Relaxed structures from a DFT study of Na on Sn's site in SnO2 (P42/mnm)

They can include metastable forms and reference structures, such as a clean host or a free molecule. Learned potentials proposed many of the starting structures, and made any amorphous part.

A periodic cell (NaO96Sn47, charge -2, atomic moments summing to 0.8 μB), relaxed in r2SCAN:
144
Lattice="-9.5187 -9.5187 0 9.5187 -9.5187 0 0 -9.5187 9.6027" pbc="T T T"
O -1.484 -15.697 0
Sn -0.001 -14.287 0
O -3.303 -12.821 0
O 1.448 -12.815 0
O -6.178 -11.004 0
O -1.453 -10.972 0
O 3.297 -10.967 0
Sn -4.768 -9.52 0
Sn 0 -9.519 0
Sn 4.768 -9.518 0
O -3.296 -8.071 0
O 1.453 -8.066 0
O -8.003 -8.002 0
O 6.178 -8.034 0
O -6.181 -6.182 0
O -1.447 -6.223 0
O 3.303 -6.216 0
Sn -4.759 -4.76 0
Sn 0.001 -4.751 0
Sn 4.76 -4.76 0
O -3.338 -3.338 0
O 1.484 -3.34 0
O -1.515 -1.517 0
Na 0 0 0
Sn -2.373 -16.664 1.607
Sn 2.373 -16.664 1.584
O -3.837 -15.2 1.603
O 0.928 -15.178 1.609
O -5.682 -13.356 1.603
O -0.921 -13.338 1.598
O 3.828 -13.347 1.607
Sn -7.145 -11.892 1.607
Sn -2.38 -11.899 1.603
Sn 2.379 -11.898 1.601
Sn 7.146 -11.892 1.584
O -3.819 -10.44 1.597
O 0.922 -10.441 1.604
O 5.66 -10.446 1.609
O -5.66 -8.592 1.609
O -0.922 -8.597 1.604
O 3.819 -8.598 1.598
Sn -2.379 -7.14 1.601
Sn 2.38 -7.139 1.603
O -3.828 -5.691 1.607
O 0.921 -5.7 1.597
O -0.928 -3.86 1.609
O -0.981 -18.059 1.726
O -8.54 -10.498 1.726
O -1.466 -20.503 3.205
Sn 0.001 -19.037 3.157
O 1.465 -17.571 3.204
O -3.363 -17.543 3.219
O -6.216 -15.735 3.209
O -1.495 -15.674 3.219
O 3.307 -15.731 3.189
Sn -4.76 -14.278 3.205
Sn -0.005 -14.272 3.202
Sn 4.759 -14.278 3.193
O -8.023 -12.883 3.219
O -3.302 -12.821 3.209
O 1.451 -12.817 3.203
O 6.212 -12.825 3.189
O -6.154 -11.016 3.219
O -1.456 -10.976 3.203
O 3.298 -10.97 3.203
Sn -4.753 -9.524 3.202
Sn 0 -9.519 3.218
Sn 4.753 -9.514 3.202
O -3.298 -8.068 3.203
O 1.457 -8.062 3.203
O -1.45 -6.221 3.203
Sn 0.005 -4.766 3.202
O -0.918 -22.865 4.796
O -3.827 -19.956 4.796
O 0.925 -19.962 4.803
O -0.925 -18.113 4.803
O 3.826 -18.12 4.796
Sn -7.139 -16.658 4.815
Sn -2.376 -16.662 4.795
Sn 2.379 -16.659 4.788
O -3.837 -15.201 4.811
O 0.918 -15.21 4.796
O 5.682 -15.2 4.791
O -5.682 -13.356 4.812
O 3.837 -13.356 4.791
O -0.918 -13.346 4.807
Sn -7.143 -11.895 4.795
Sn -2.379 -11.898 4.815
Sn 2.376 -11.895 4.807
Sn 7.139 -11.898 4.788
O -3.826 -10.436 4.807
O 0.925 -10.443 4.799
O -0.925 -8.595 4.799
O 3.827 -8.6 4.807
Sn -2.376 -7.143 4.807
O 0.918 -5.692 4.807
Sn -0.005 -23.79 6.401
O 1.45 -22.335 6.4
O -1.457 -20.495 6.4
O 3.299 -20.488 6.4
Sn -4.753 -19.042 6.401
Sn 0 -19.038 6.385
Sn 4.753 -19.032 6.401
O -3.298 -17.587 6.4
O 1.457 -17.58 6.4
O 6.154 -17.541 6.383
O -6.212 -15.731 6.413
O -1.45 -15.739 6.4
O 3.303 -15.736 6.394
O 8.024 -15.674 6.383
Sn -4.759 -14.278 6.41
Sn 0.005 -14.285 6.401
Sn 4.76 -14.279 6.397
O 1.496 -12.883 6.384
O -3.307 -12.825 6.413
O 6.216 -12.821 6.394
O -1.465 -10.986 6.398
O 3.363 -11.014 6.383
Sn 0 -9.519 6.446
O 1.466 -8.053 6.398
O 8.54 -18.058 7.877
O 0.981 -10.497 7.877
O 0.928 -24.697 7.994
O -0.921 -22.857 8.005
O 3.828 -22.866 7.995
Sn -2.38 -21.418 8
Sn 2.379 -21.417 8.001
O -3.819 -19.958 8.005
O 0.922 -19.959 7.998
O 5.66 -19.965 7.993
O -5.66 -18.11 7.994
O -0.922 -18.116 7.999
O 3.819 -18.117 8.005
Sn -7.146 -16.664 8.019
Sn -2.379 -16.659 8.002
Sn 2.38 -16.657 8
Sn 7.145 -16.664 7.995
O -3.828 -15.21 7.995
O 0.921 -15.218 8.005
O 5.682 -15.2 8
O -0.928 -13.378 7.994
O 3.837 -13.356 7.999
Sn -2.373 -11.892 8.019
Sn 2.374 -11.893 7.996

A periodic cell (NaO96Sn47, atomic moments summing to 0.9 μB), relaxed in r2SCAN:
144
Lattice="-9.5187 -9.5187 0 9.5187 -9.5187 0 0 -9.5187 9.6027" pbc="T T T"
O 3.154 -15.895 0.019
O -1.474 -15.706 0.005
Sn -0.009 -14.296 0.007
Sn 4.708 -14.327 0.012
O 1.451 -12.854 0.007
O -3.28 -12.827 0.005
O -6.108 -11.043 0.007
O -1.452 -10.979 0.009
O 3.305 -10.997 0.007
Sn -4.73 -9.533 0.012
Sn -0.006 -9.515 0.023
Sn 4.773 -9.523 0.008
O -3.312 -8.063 0.013
O 1.447 -8.061 0.014
O 6.22 -8.063 0
O -1.472 -6.208 0.012
O 3.324 -6.212 0.01
Sn -0.008 -4.74 0.008
O 1.448 -3.265 0.026
O -1.525 -1.59 0.022
O -7.779 -9.115 0.814
Sn -2.363 -16.674 1.614
O 0.9 -15.289 1.602
O -3.807 -15.211 1.604
O -5.628 -13.402 1.604
O -0.897 -13.364 1.616
O 3.767 -13.434 1.608
Sn -7.021 -11.976 1.574
Sn -2.358 -11.91 1.613
Sn 2.369 -11.907 1.606
Sn 7.107 -11.922 1.573
O 0.916 -10.453 1.613
O 5.66 -10.454 1.617
O -3.818 -10.448 1.62
O -8.269 -10.112 1.606
O -0.932 -8.597 1.615
O 3.827 -8.599 1.6
O -5.615 -8.544 1.64
Sn -2.377 -7.137 1.614
Sn 2.39 -7.135 1.591
O -3.905 -5.746 1.609
O 0.948 -5.663 1.6
O -0.955 -3.874 1.61
O -0.896 -18.005 1.718
Sn 2.4 -16.651 1.762
O -8.102 -12.732 3.143
O -1.404 -20.503 3.168
O -3.337 -17.558 3.232
O -6.196 -15.727 3.183
O -1.496 -15.691 3.249
Sn -4.719 -14.293 3.21
Sn -0.009 -14.297 3.228
Sn 4.773 -14.267 3.22
O 1.454 -12.854 3.201
O -3.288 -12.821 3.217
O 6.218 -12.816 3.198
O -6.202 -10.964 3.178
O -1.454 -10.978 3.212
O 3.309 -10.997 3.199
Sn -4.716 -9.532 3.237
Sn -0.003 -9.521 3.223
Sn 4.755 -9.52 3.202
O -3.292 -8.068 3.216
O 1.453 -8.06 3.174
O -1.463 -6.204 3.204
Sn -0.003 -4.748 3.189
Sn -0.113 -18.909 3.263
O 1.453 -17.558 3.32
O 3.316 -15.719 3.285
Sn 2.382 -7.14 4.742
O -0.894 -22.838 4.785
Sn -2.353 -21.4 4.788
Sn 2.356 -21.387 4.788
O -3.799 -19.946 4.792
O 0.901 -19.918 4.785
O 3.825 -18.136 4.815
Sn -2.418 -16.636 4.83
O -8.573 -15.174 4.779
O -3.841 -15.175 4.828
O 0.921 -15.216 4.83
O 5.684 -15.196 4.804
O -0.917 -13.352 4.822
O 3.838 -13.352 4.804
O -5.696 -13.326 4.775
Sn -2.357 -11.895 4.828
Sn 2.37 -11.905 4.804
O -3.835 -10.464 4.828
O 0.933 -10.441 4.803
O -0.907 -8.587 4.805
O 3.832 -8.602 4.8
Sn -2.367 -7.139 4.816
O -0.973 -18.082 4.9
Sn 2.398 -16.652 4.885
O -6.183 -15.69 6.31
Sn -0.006 -23.796 6.388
O 1.445 -22.338 6.393
O -1.438 -20.495 6.409
O 3.289 -20.499 6.405
Sn -4.757 -19.056 6.395
Sn 0.003 -19.037 6.439
Sn 4.758 -19.035 6.422
O -3.348 -17.567 6.429
O 6.165 -17.55 6.385
O -1.486 -15.715 6.43
O 3.321 -15.726 6.446
O 8.008 -15.632 6.367
Sn 0.004 -14.28 6.421
Sn 4.771 -14.256 6.409
Sn -4.762 -14.225 6.4
O 1.482 -12.859 6.397
O -3.311 -12.819 6.428
O 6.234 -12.807 6.396
O -1.46 -10.987 6.424
O 3.377 -11.022 6.374
O 1.505 -8.038 6.355
O 1.455 -17.585 6.451
Sn 0.014 -9.524 6.456
O 8.64 -17.936 7.826
Sn -7.057 -16.595 7.849
O 1.036 -10.401 7.927
O 0.927 -24.783 8.011
O 3.745 -22.953 8.015
O -0.889 -22.867 8.004
Sn -2.365 -21.42 8.004
Sn 2.366 -21.42 8.01
O 0.918 -19.969 8.028
O 5.654 -19.98 8.004
O -3.812 -19.94 8.003
O -5.741 -18.139 8.033
O -0.937 -18.114 8.027
O 3.819 -18.123 8.022
Sn -2.39 -16.653 8.018
Sn 2.386 -16.652 8.036
Sn 7.162 -16.666 7.986
O -3.935 -15.268 8.011
O 0.931 -15.201 8.029
O 5.706 -15.2 7.991
O -0.935 -13.385 8.004
O 3.837 -13.347 8.019
Sn -2.384 -11.909 8.04
Sn 2.365 -11.86 7.988
Na 9.262 -19.01 9.515
Sn -4.715 -23.82 9.588
O 6.124 -22.416 9.6

A periodic cell (NaO48Sn23, charge +1, net moment 4 μB), relaxed in HSE06:
72
Lattice="9.5187 0 0 0 9.5187 0 0 0 9.6027" pbc="T T T"
O 3.85 0.923 1.603
Sn 2.394 2.393 1.566
Sn 7.063 2.457 1.602
O 0.924 3.85 1.603
O 5.659 3.861 1.617
O 3.861 5.657 1.617
O 8.595 5.669 1.603
Sn 2.458 7.062 1.602
Sn 7.126 7.125 1.566
O 5.671 8.596 1.603
O 8.541 0.977 1.722
O 0.98 8.542 1.723
Sn 4.76 0 3.198
O 1.438 1.438 3.172
O 6.211 1.47 3.198
O 3.295 3.293 3.202
O 8.051 3.308 3.198
Sn 0.001 4.76 3.198
Sn 4.76 4.759 3.218
O 1.468 6.213 3.197
O 6.226 6.226 3.202
O 3.308 8.051 3.198
O 8.082 8.081 3.171
Sn 0.001 0 3.272
O 3.818 0.905 4.8
O 8.584 0.935 4.799
Sn 2.378 2.377 4.8
Sn 7.131 2.389 4.8
O 0.907 3.817 4.8
O 5.682 3.838 4.8
O 3.838 5.68 4.8
O 8.614 5.702 4.8
Sn 2.389 7.13 4.8
Sn 7.143 7.142 4.8
O 0.937 8.583 4.8
O 5.704 8.614 4.8
Sn 0.001 0 6.328
Sn 4.761 0 6.402
O 1.438 1.438 6.428
O 6.213 1.468 6.402
O 3.295 3.293 6.398
O 8.052 3.307 6.402
Sn 0.001 4.759 6.402
Sn 4.76 4.76 6.381
O 1.47 6.211 6.402
O 6.226 6.226 6.398
O 3.31 8.049 6.402
O 8.082 8.081 6.428
O 8.541 0.978 7.877
O 0.979 8.542 7.878
O 3.85 0.923 7.996
Sn 2.394 2.393 8.033
Sn 7.062 2.458 7.998
O 0.925 3.85 7.997
O 5.659 3.861 7.983
O 3.861 5.657 7.983
O 8.596 5.669 7.996
Sn 2.458 7.062 7.997
Sn 7.127 7.125 8.034
O 5.671 8.595 7.997
Na 0 0 9.601
Sn 4.761 0 9.601
O 1.521 1.521 9.601
O 6.232 1.464 9.601
O 3.349 3.347 9.601
O 8.057 3.287 9.601
Sn 0.001 4.76 9.601
Sn 4.76 4.759 9.601
O 1.464 6.232 9.601
O 6.171 6.171 9.601
O 7.999 7.997 9.601
O 3.289 8.055 9.601

A periodic cell (NaO48Sn23, net moment 1 μB), relaxed in HSE06:
72
Lattice="9.5187 0 0 0 9.5187 0 0 0 9.6027" pbc="T T T"
O 3.17 3.159 0.004
O 1.447 6.228 0.007
O 1.693 0.352 0.829
O 3.877 0.973 1.611
Sn 7.151 2.374 1.604
O 0.919 3.774 1.573
O 5.636 3.782 1.586
O 3.822 5.551 1.58
O 8.598 5.646 1.595
Sn 2.498 7.04 1.552
Sn 7.123 7.119 1.563
O 5.663 8.598 1.608
O 1.233 8.922 1.59
O 8.586 1.028 1.731
Sn 2.429 2.42 1.733
O 1.426 6.272 3.12
O 3.312 8.051 3.146
Sn 4.784 0.003 3.207
O 6.181 1.494 3.225
O 8.003 3.369 3.223
Sn 4.815 4.765 3.205
Sn 9.499 4.759 3.188
O 6.234 6.235 3.182
O 8.104 8.059 3.156
Sn 9.387 0.145 3.267
O 1.452 1.504 3.252
O 3.333 3.332 3.252
O 3.834 5.725 4.746
O 3.81 0.897 4.787
Sn 2.381 2.386 4.801
Sn 7.101 2.417 4.816
O 0.922 3.854 4.778
O 5.675 3.89 4.808
O 8.623 5.724 4.776
Sn 2.343 7.176 4.76
Sn 7.181 7.175 4.785
O 5.706 8.604 4.785
O 0.899 8.661 4.751
O 8.558 0.981 4.875
O 3.344 3.367 6.314
O 1.474 6.186 6.349
O 3.349 8.019 6.347
O 1.502 1.501 6.395
O 6.116 1.515 6.381
O 7.975 3.422 6.369
Sn 9.509 4.765 6.376
Sn 4.756 4.853 6.377
O 6.222 6.245 6.392
O 8.057 8.055 6.398
Sn 4.752 9.513 6.386
Sn 0.006 0.004 6.461
O 8.592 1.094 7.803
Sn 2.483 2.481 7.85
O 1.005 8.612 7.896
O 3.761 0.908 8.024
Sn 7.142 2.384 7.968
O 0.929 3.784 8.01
O 5.597 3.791 7.969
O 3.755 5.619 8.005
O 8.621 5.663 7.978
Sn 7.138 7.133 8.006
Sn 2.339 7.18 7.962
O 5.661 8.615 7.979
Na 9.201 0.041 9.498
O 6.211 1.466 9.589
O 8.028 3.333 9.592
Sn 4.769 4.706 9.569
Sn 9.498 4.763 9.587
O 6.148 6.15 9.58
O 7.974 7.917 9.599
O 3.388 7.983 9.588
Sn 4.788 9.516 9.596

A periodic cell (NaO48Sn23, charge -1, net moment 2 μB), relaxed in HSE06:
72
Lattice="9.5187 0 0 0 9.5187 0 0 0 9.6027" pbc="T T T"
Sn 4.763 4.757 -0.001
O 1.466 6.216 0.016
O 3.304 8.054 0.015
O 3.857 0.934 1.603
Sn 2.373 2.385 1.578
Sn 7.167 2.353 1.619
O 5.712 3.808 1.603
O 0.925 3.861 1.611
O 3.879 5.641 1.629
O 8.586 5.663 1.603
Sn 2.47 7.05 1.594
Sn 7.134 7.146 1.578
O 5.659 8.594 1.611
O 8.546 0.974 1.732
O 0.989 8.53 1.759
Sn 4.761 0.015 3.201
Sn 9.422 0.098 3.221
O 1.479 1.437 3.197
O 6.181 1.488 3.246
O 3.31 3.291 3.199
O 8.031 3.339 3.246
Sn 4.808 4.712 3.208
Sn 9.505 4.759 3.201
O 1.472 6.195 3.183
O 6.229 6.209 3.199
O 3.325 8.048 3.183
O 8.082 8.041 3.197
O 0.926 8.594 4.728
O 3.824 0.909 4.809
Sn 2.378 2.376 4.8
Sn 7.139 2.38 4.827
O 0.913 3.824 4.791
O 5.679 3.841 4.838
O 3.841 5.679 4.762
O 8.611 5.696 4.809
Sn 2.38 7.14 4.774
Sn 7.144 7.142 4.8
O 5.695 8.607 4.791
O 8.593 0.927 4.867
O 1.441 1.476 6.403
O 6.194 1.472 6.417
O 3.292 3.31 6.4
O 8.047 3.326 6.417
Sn 0.015 4.758 6.399
Sn 4.712 4.807 6.392
O 1.488 6.181 6.355
O 6.21 6.227 6.4
O 3.339 8.031 6.355
O 8.044 8.08 6.403
Sn 0.092 9.428 6.374
Sn 4.762 9.505 6.399
O 8.53 0.991 7.834
O 0.975 8.545 7.871
O 3.861 0.923 7.989
Sn 2.387 2.373 8.022
Sn 7.053 2.467 8.005
O 0.935 3.856 7.997
O 5.642 3.877 7.97
O 3.811 5.709 7.998
O 8.597 5.659 7.989
Sn 7.146 7.132 8.022
Sn 2.358 7.161 7.982
O 5.663 8.584 7.997
Sn 4.761 0.001 9.601
Na 9.513 0.006 9.602
O 1.543 1.538 9.601
O 6.217 1.466 9.584
O 3.35 3.348 9.601
O 8.053 3.304 9.584
Sn 0 4.758 9.601
O 6.172 6.17 9.601
O 7.981 7.977 9.601

A periodic cell (NaO48Sn23, charge -2, net moment 1 μB), relaxed in HSE06:
72
Lattice="9.5187 0 0 0 9.5187 0 0 0 9.6027" pbc="T T T"
O 3.847 0.919 1.605
Sn 2.375 2.375 1.581
Sn 7.151 2.369 1.612
O 0.921 3.848 1.606
O 5.687 3.834 1.609
O 3.834 5.685 1.61
O 8.599 5.671 1.605
Sn 2.371 7.149 1.612
Sn 7.145 7.145 1.582
O 5.673 8.599 1.606
O 8.542 0.976 1.74
O 0.98 8.542 1.74
Sn 0.001 0 3.174
Sn 4.76 0 3.203
O 1.474 1.475 3.205
O 6.162 1.495 3.222
O 3.304 3.302 3.196
O 8.026 3.357 3.222
Sn 0.001 4.759 3.203
Sn 4.761 4.759 3.2
O 1.493 6.163 3.222
O 6.217 6.217 3.196
O 3.357 8.025 3.222
O 8.047 8.044 3.205
O 3.82 0.906 4.8
O 8.599 0.92 4.8
Sn 2.379 2.378 4.8
Sn 7.149 2.37 4.8
O 0.909 3.82 4.8
O 5.679 3.842 4.8
O 3.841 5.677 4.799
O 8.612 5.699 4.8
Sn 2.371 7.149 4.8
Sn 7.142 7.141 4.8
O 0.922 8.599 4.8
O 5.701 8.612 4.8
Sn 0 0.001 6.426
Sn 4.761 0 6.396
O 1.475 1.474 6.395
O 6.163 1.494 6.377
O 3.304 3.302 6.404
O 8.027 3.356 6.377
Sn 0.001 4.759 6.396
Sn 4.76 4.76 6.399
O 1.494 6.162 6.377
O 6.217 6.217 6.404
O 3.359 8.024 6.377
O 8.047 8.044 6.394
O 8.541 0.977 7.859
O 0.978 8.543 7.86
O 3.848 0.919 7.994
Sn 2.376 2.374 8.018
Sn 7.15 2.37 7.988
O 0.922 3.847 7.995
O 5.687 3.834 7.99
O 3.834 5.685 7.99
O 8.6 5.67 7.994
Sn 2.37 7.15 7.988
Sn 7.146 7.144 8.018
O 5.673 8.599 7.995
Na 0 0.001 9.601
Sn 4.76 0 9.601
O 1.526 1.526 9.601
O 6.193 1.48 9.601
O 3.34 3.338 9.601
O 8.041 3.325 9.601
Sn 0.001 4.759 9.601
Sn 4.76 4.759 9.601
O 1.48 6.193 9.601
O 6.181 6.181 9.601
O 3.328 8.039 9.601
O 7.995 7.992 9.601

A periodic cell (NaO48Sn23, charge -3), relaxed in HSE06:
72
Lattice="9.5187 0 0 0 9.5187 0 0 0 9.6027" pbc="T T T"
O 3.851 0.919 1.609
Sn 2.369 2.368 1.579
Sn 7.162 2.358 1.611
O 5.691 3.83 1.611
O 0.921 3.851 1.609
O 3.83 5.689 1.611
O 8.599 5.667 1.609
Sn 2.359 7.161 1.612
Sn 7.152 7.151 1.579
O 5.67 8.6 1.609
O 8.534 0.983 1.761
O 0.987 8.535 1.761
Sn 0.001 0 3.16
Sn 4.761 0 3.203
O 1.48 1.48 3.212
O 6.151 1.502 3.229
O 3.305 3.303 3.195
O 8.019 3.368 3.229
Sn 0.001 4.759 3.203
Sn 4.76 4.759 3.196
O 1.502 6.151 3.229
O 6.215 6.215 3.195
O 3.37 8.017 3.229
O 8.041 8.038 3.212
O 3.819 0.904 4.8
O 8.599 0.92 4.8
Sn 2.382 2.381 4.8
Sn 7.151 2.368 4.8
O 0.906 3.819 4.8
O 5.676 3.844 4.8
O 3.844 5.674 4.8
O 8.614 5.7 4.8
Sn 7.138 7.137 4.8
Sn 2.369 7.151 4.8
O 0.922 8.599 4.8
O 5.702 8.615 4.8
Sn 0.001 0 6.44
Sn 4.76 0 6.396
O 1.48 1.481 6.388
O 6.151 1.502 6.37
O 3.305 3.303 6.405
O 8.019 3.367 6.37
Sn 0.001 4.759 6.396
Sn 4.76 4.76 6.404
O 1.502 6.151 6.37
O 6.215 6.216 6.405
O 3.37 8.017 6.371
O 8.04 8.038 6.387
O 8.534 0.984 7.839
O 0.986 8.535 7.839
O 3.851 0.919 7.99
Sn 2.369 2.368 8.021
Sn 7.162 2.358 7.988
O 5.691 3.83 7.988
O 0.921 3.852 7.991
O 3.83 5.689 7.988
O 8.6 5.667 7.99
Sn 2.359 7.161 7.988
Sn 7.152 7.151 8.02
O 5.67 8.6 7.991
Na 0.001 0 9.601
Sn 4.76 0 9.601
O 1.543 1.543 9.601
O 6.187 1.48 9.601
O 3.346 3.343 9.601
O 8.041 3.331 9.601
Sn 0.001 4.759 9.601
Sn 4.76 4.76 9.601
O 1.48 6.188 9.601
O 6.175 6.176 9.601
O 3.333 8.039 9.601
O 7.979 7.975 9.601

A periodic cell (NaO48Sn23, charge -2, net moment 1 μB), relaxed in HSE06:
72
Lattice="9.5187 0 0 0 9.5187 0 0 0 9.6027" pbc="T T T"
O 1.55 1.518 0.015
O 6.191 1.483 0.002
O 8.038 3.329 0.002
O 1.472 6.206 0.016
O 3.315 8.047 0.016
O 8.003 7.969 0.015
O 3.848 0.917 1.608
Sn 2.381 2.384 1.572
Sn 7.166 2.354 1.611
O 5.704 3.818 1.614
O 0.93 3.858 1.609
O 3.885 5.635 1.606
O 8.603 5.672 1.608
Sn 2.474 7.046 1.59
Sn 7.136 7.139 1.572
O 5.663 8.591 1.61
O 8.548 0.971 1.754
O 0.985 8.536 1.756
Sn 4.764 0.009 3.199
O 1.482 1.44 3.195
O 6.166 1.498 3.232
O 3.305 3.293 3.196
O 8.023 3.353 3.232
Sn 4.785 4.735 3.206
Sn 9.511 4.756 3.199
O 1.473 6.202 3.184
O 6.227 6.216 3.196
O 3.319 8.046 3.184
O 8.081 8.037 3.195
Sn 9.426 0.094 3.262
O 3.817 0.896 4.795
Sn 2.385 2.374 4.802
Sn 7.123 2.397 4.815
O 0.917 3.822 4.785
O 5.667 3.854 4.814
O 3.833 5.686 4.774
O 8.624 5.702 4.795
Sn 7.146 7.134 4.803
Sn 2.357 7.163 4.789
O 0.901 8.619 4.788
O 5.698 8.604 4.785
O 8.565 0.954 4.864
O 1.475 1.477 6.387
O 6.141 1.503 6.374
O 3.299 3.307 6.405
O 8.018 3.378 6.375
Sn 0.007 4.754 6.395
Sn 4.738 4.782 6.403
O 1.498 6.16 6.357
O 6.213 6.221 6.405
O 3.361 8.021 6.357
O 8.044 8.044 6.387
Sn 4.765 9.513 6.395
Sn 0.002 0 6.471
O 8.527 0.991 7.848
O 0.986 8.536 7.867
O 3.847 0.907 7.99
Sn 2.367 2.357 8.024
Sn 7.158 2.362 7.985
O 5.691 3.829 7.968
O 0.93 3.853 7.997
O 3.824 5.695 8.003
O 8.612 5.673 7.99
Sn 2.358 7.162 7.976
Sn 7.163 7.153 8.024
O 5.668 8.591 7.997
Sn 4.766 0.008 9.599
Na 9.48 0.04 9.572
O 3.351 3.338 9.594
Sn 4.797 4.723 9.581
Sn 9.512 4.754 9.599
O 6.181 6.17 9.594

A periodic cell (NaO48Sn23, charge +1, net moment 4 μB), relaxed in DD-RSH-CAM:
72
Lattice="9.5187 0 0 0 9.5187 0 0 0 9.6027" pbc="T T T"
O 1.466 6.214 0.017
O 3.307 8.053 0.017
O 3.816 0.919 1.585
Sn 7.161 2.358 1.619
O 0.916 3.819 1.588
O 5.698 3.823 1.593
O 3.891 5.628 1.617
O 8.6 5.703 1.585
Sn 2.478 7.042 1.598
O 5.701 8.604 1.588
O 8.547 0.972 1.724
Sn 2.45 2.456 1.659
Sn 7.064 7.07 1.659
O 0.993 8.528 1.759
Sn 4.762 0.01 3.207
Sn 9.42 0.1 3.228
O 1.483 1.456 3.176
O 6.174 1.492 3.234
O 3.325 3.304 3.242
O 8.028 3.345 3.234
Sn 4.808 4.712 3.223
Sn 9.51 4.757 3.207
O 1.484 6.178 3.176
O 6.215 6.195 3.242
O 3.342 8.035 3.176
O 8.064 8.036 3.176
O 0.925 8.595 4.726
O 3.816 0.902 4.805
Sn 2.355 2.354 4.8
Sn 7.135 2.385 4.827
O 0.903 3.815 4.795
O 5.68 3.84 4.836
O 3.841 5.678 4.764
O 8.617 5.704 4.805
Sn 2.386 7.134 4.773
Sn 7.166 7.165 4.8
O 5.705 8.617 4.795
O 8.596 0.923 4.874
O 1.456 1.483 6.424
O 6.179 1.484 6.423
O 3.305 3.324 6.357
O 8.036 3.341 6.423
Sn 0.011 4.761 6.393
Sn 4.713 4.807 6.376
O 1.492 6.174 6.366
O 6.196 6.215 6.357
O 3.346 8.027 6.365
O 8.037 8.063 6.424
Sn 0.101 9.419 6.371
Sn 4.758 9.509 6.393
O 8.528 0.991 7.841
Sn 2.457 2.449 7.941
Sn 7.071 7.063 7.941
O 0.973 8.547 7.876
O 3.82 0.915 8.012
Sn 7.043 2.477 8.002
O 0.92 3.816 8.015
O 5.629 3.891 7.983
O 3.823 5.696 8.006
O 8.604 5.7 8.012
Sn 2.359 7.161 7.98
O 5.704 8.6 8.015
Na 0.001 0 9.601
Sn 4.76 0 9.601
O 1.519 1.519 9.601
O 6.214 1.466 9.583
O 3.315 3.314 9.601
O 8.055 3.305 9.583
Sn 0.001 4.759 9.601
Sn 4.76 4.759 9.601
O 6.205 6.205 9.601
O 8.002 8 9.601

A periodic cell (NaO48Sn23, net moment 1 μB), relaxed in DD-RSH-CAM:
72
Lattice="9.5187 0 0 0 9.5187 0 0 0 9.6027" pbc="T T T"
O 3.165 3.154 0.001
O 1.458 6.223 0.006
O 1.652 0.31 0.873
O 3.864 0.97 1.608
Sn 7.149 2.374 1.604
O 0.927 3.781 1.577
O 5.638 3.788 1.584
O 3.833 5.557 1.579
O 8.604 5.649 1.592
Sn 2.503 7.037 1.554
Sn 7.12 7.12 1.564
O 5.657 8.602 1.604
O 1.208 8.888 1.623
O 8.574 1.022 1.748
Sn 2.443 2.434 1.74
O 1.438 6.266 3.125
O 3.316 8.045 3.148
Sn 4.78 0.006 3.201
O 1.458 1.514 3.246
O 6.174 1.502 3.226
O 8.006 3.365 3.218
Sn 4.817 4.771 3.205
Sn 9.495 4.763 3.186
O 6.236 6.237 3.178
O 8.094 8.059 3.16
Sn 9.391 0.142 3.27
O 3.338 3.338 3.257
O 3.813 0.898 4.787
Sn 2.383 2.389 4.799
Sn 7.106 2.418 4.813
O 0.921 3.857 4.777
O 5.681 3.894 4.804
O 3.842 5.723 4.751
O 8.621 5.72 4.774
Sn 2.352 7.177 4.762
Sn 7.175 7.171 4.784
O 5.7 8.608 4.781
O 0.9 8.662 4.75
O 8.563 0.981 4.872
O 3.347 3.367 6.311
O 1.481 6.185 6.345
O 3.346 8.023 6.348
O 1.507 1.511 6.393
O 6.12 1.518 6.376
O 7.984 3.411 6.37
Sn 4.767 4.847 6.375
Sn 9.505 4.771 6.375
O 6.224 6.245 6.396
O 8.052 8.05 6.391
Sn 4.755 9.512 6.384
Sn 0.001 0.006 6.455
O 8.575 1.08 7.794
Sn 2.487 2.486 7.846
O 1.002 8.602 7.873
O 3.772 0.92 8.018
Sn 7.142 2.384 7.969
O 0.938 3.796 8.005
O 5.603 3.795 7.973
O 3.765 5.624 8.001
O 8.623 5.66 7.979
Sn 7.139 7.135 8.002
Sn 2.341 7.178 7.961
O 5.655 8.615 7.979
Na 9.182 0.033 9.496
Sn 4.788 0.001 9.594
O 6.208 1.471 9.589
O 8.036 3.328 9.592
Sn 4.773 4.714 9.57
Sn 9.501 4.765 9.588
O 6.152 6.152 9.579
O 7.957 7.913 9.599
O 3.373 7.996 9.59
